Relaxed structures: ScAuOSe

One point defect at a time was put into ScAuOSe: O vacancy (site 1 of 2); Sc vacancy (site 2 of 2); Au vacancy (2-fold site). The perfect cell has 32 atoms. Its lattice was held, and the atoms relaxed.

ScAuOSe (P21), relaxed in r2SCAN:
{"group": "P2_1", "cell": {"a": 5.472, "b": 5.463, "c": 10.609, "beta": 90.08}, "sites": [["Au", "2a", 0.0016, 0.5092, 0.7653], ["Au", "2a", 0.3336, 0.2589, 0.9998], ["O", "2a", 0.2468, 0.2603, 0.4998], ["O", "2a", 0.2527, 0.7602, 0.5], ["Sc", "2a", 0.0003, 0.0103, 0.5842], ["Sc", "2a", 0.4998, 0.0102, 0.4145], ["Se", "2a", 0.3106, 0.3107, 0.2263], ["Se", "2a", 0.3137, 0.2073, 0.7731]]}

A neutral O vacancy (site 1 of 2) in ScAuOSe (P21), 32-atom cell, relaxed in r2SCAN:
31
Lattice="-5.4709 -5.4629 -0.0828 -5.4709 5.4629 -0.0828 5.6165 0 -10.5253" pbc="T T T"
Au 2.007 -1.22 -10.444
Se -3.682 -1.288 -8.371
Se -1.462 -4.402 -8.243
Se -1.735 0.991 -8.229
Au 0.028 2.592 -8.155
Au 0.193 -2.71 -8.016
Se 1.866 -1.016 -7.984
Sc -2.649 -2.788 -6.278
Sc -5.367 -0.068 -6.293
Sc 0.027 -0.008 -6.205
Sc -2.622 2.642 -6.233
O -4.03 -1.418 -5.366
O -6.754 1.297 -5.446
O -4.019 1.318 -5.352
O -1.305 -1.418 -5.325
O -1.284 1.329 -5.286
O 1.452 1.308 -5.298
O -1.3 4.044 -5.325
Sc -5.395 -2.769 -4.481
Sc -8.121 -0.016 -4.54
Sc -5.471 2.634 -4.487
Sc -2.677 -0.049 -4.413
Se -3.688 3.644 -2.653
Au 0.11 -0.125 -2.591
Au -5.526 0.032 -2.538
Se -7.291 1.632 -2.517
Se -3.768 -1.548 -2.351
Se -1.549 1.568 -2.414
Au -9.08 -1.614 -0.274
Au -7.446 1.311 -0.112
Au -1.714 1.315 -0.026

A neutral Sc vacancy (site 2 of 2) in ScAuOSe (P21), 32-atom cell, spin-polarized, relaxed in r2SCAN:
31
Lattice="-5.4709 -5.4629 -0.0828 -5.4709 5.4629 -0.0828 5.6165 0 -10.5253" pbc="T T T"
Au -3.088 -1.634 -10.654
Se 1.911 -1.073 -8.367
Se -1.395 -4.425 -8.253
Au 0.017 -2.509 -8.254
Se -3.212 -1.068 -8.298
Se -2.119 2.333 -8.317
Au 0.093 3.295 -8.328
Sc -2.626 -2.93 -6.211
Sc 0.114 -0.312 -6.107
Sc -5.409 -0.166 -6.148
O -4.011 -1.614 -5.432
O -1.196 1.031 -5.444
O 1.463 1.148 -5.413
O -6.795 1.193 -5.365
O -1.312 -1.61 -5.302
O -6.666 -1.423 -5.202
O -4.158 3.984 -5.197
O -4.187 1.053 -5.128
Sc -2.664 -0.111 -4.592
Sc -0.051 2.484 -4.616
Sc -8.17 -0.274 -4.549
Sc -5.365 2.529 -4.452
Se -4.308 -1.323 -2.605
Se -7.528 1.869 -2.618
Se -1.328 1.138 -2.491
Se -3.376 3.332 -2.414
Au 0.356 -0.489 -2.016
Au -5.91 0.285 -1.717
Au -3.972 -1.189 -0.242
Au -7.632 2.073 -0.203
Au -1.526 1.136 -0.075

A neutral Sc vacancy (site 2 of 2) in ScAuOSe (P21), 32-atom cell, spin-polarized, relaxed in PBEsol:
31
Lattice="-5.425 -5.4154 -0.0846 -5.425 5.4154 -0.0846 5.5646 0 -10.4407" pbc="T T T"
Au -3.003 -1.67 -10.57
Se 1.902 -1.036 -8.29
Se -2.077 2.313 -8.252
Au 0.123 3.295 -8.283
Se -1.393 -4.389 -8.193
Au -0.019 -2.443 -8.214
Se -3.134 -1.03 -8.241
Sc -2.609 -2.904 -6.172
Sc 0.107 -0.316 -6.059
Sc -5.374 -0.164 -6.108
O -3.983 -1.597 -5.389
O -1.202 1.027 -5.402
O 1.443 1.136 -5.373
O -1.307 -1.6 -5.255
O -6.749 1.181 -5.319
O -6.625 -1.417 -5.174
O -4.156 1.052 -5.098
O -4.125 3.941 -5.138
Sc -2.652 -0.115 -4.552
Sc -0.054 2.459 -4.575
Sc -8.108 -0.269 -4.496
Sc -5.335 2.503 -4.397
Se -4.318 -1.284 -2.591
Se -7.533 1.903 -2.619
Se -1.265 1.06 -2.477
Se -3.28 3.226 -2.399
Au 0.42 -0.543 -1.965
Au -5.938 0.295 -1.717
Au -3.965 -1.156 -0.236
Au -7.587 2.092 -0.213
Au -1.536 1.126 -0.084

A neutral Au vacancy (2-fold site) in ScAuOSe (P21), 32-atom cell, spin-polarized, relaxed in r2SCAN:
31
Lattice="-5.4709 -5.4629 -0.0828 -5.4709 5.4629 -0.0828 5.6165 0 -10.5253" pbc="T T T"
Au 0.056 -2.861 -8.355
Se -1.688 -4.536 -8.256
Se -3.605 -1.104 -8.279
Se 1.724 -1.171 -8.189
Se -1.541 1.053 -8.237
Au 0.147 2.716 -8.131
Sc -2.642 -2.792 -6.281
Sc -5.398 -0.036 -6.315
Sc 0.123 -0.076 -6.204
Sc -2.681 2.723 -6.249
O -4.056 -1.397 -5.447
O -6.743 1.314 -5.393
O -4.041 1.321 -5.361
O -1.309 -1.437 -5.347
O -1.288 1.316 -5.346
O 1.474 1.314 -5.296
O -4.058 4.037 -5.297
O -1.316 4.072 -5.316
Sc -5.392 -2.771 -4.534
Sc -2.684 -0.069 -4.481
Sc -8.153 -0.043 -4.51
Sc -5.42 2.686 -4.476
Se -3.832 -1.671 -2.492
Au 0.066 -0.082 -2.487
Se -7.237 1.698 -2.492
Se -3.696 3.729 -2.45
Se -1.626 1.579 -2.438
Au -5.537 -0.043 -2.094
Au -9.075 -1.427 -0.141
Au -7.172 1.206 -0.115
Au -1.716 1.409 -0.027

A neutral Au vacancy (2-fold site) in ScAuOSe (P21), 32-atom cell, spin-polarized, relaxed in PBEsol:
31
Lattice="-5.425 -5.4154 -0.0846 -5.425 5.4154 -0.0846 5.5646 0 -10.4407" pbc="T T T"
Au -3.321 -1.388 -10.569
Au 3.84 1.418 -10.456
Au -0.062 -2.893 -8.268
Se -1.783 -4.597 -8.197
Se -3.463 -1.016 -8.199
Se -1.449 1.11 -8.186
Se 1.64 -1.247 -8.135
Au 0.236 2.763 -8.069
Sc -5.355 -0.042 -6.282
Sc -2.61 -2.785 -6.242
Sc -2.663 2.69 -6.194
Sc 0.128 -0.098 -6.142
O -4.012 -1.396 -5.417
O -6.685 1.291 -5.351
O -1.291 -1.439 -5.29
O -4.008 1.3 -5.32
O -1.283 1.291 -5.312
O 1.463 1.289 -5.253
O -1.302 4.028 -5.285
O -4.014 3.991 -5.237
Sc -5.344 -2.751 -4.513
Sc -8.077 -0.047 -4.463
Sc -2.666 -0.08 -4.449
Sc -5.379 2.645 -4.422
Se -3.865 -1.602 -2.472
Au 0.096 -0.1 -2.466
Se -7.28 1.772 -2.484
Se -1.597 1.552 -2.416
Se -3.618 3.67 -2.415
Au -5.583 0.019 -2.155
Au -7.125 1.216 -0.132
